Relaxed structures: TiZn

The crystal structure of TiZn was changed from CsCl type to CuPt type or Pmma. The composition was held, and the atoms and the lattice relaxed within each structure's symmetry.

TiZn (R-3m), relaxed in PBE (VASP):
{"group": "R-3m", "cell": {"a": 2.802, "c": 14.123}, "sites": [["Ti", "3a", 0, 0, 0], ["Zn", "3b", 0, 0, 0.5]]}

TiZn (R-3m), relaxed in PW91 (GPAW):
{"group": "R-3m", "cell": {"a": 2.796, "c": 14.111}, "sites": [["Ti", "3a", 0, 0, 0], ["Zn", "3b", 0, 0, 0.5]]}
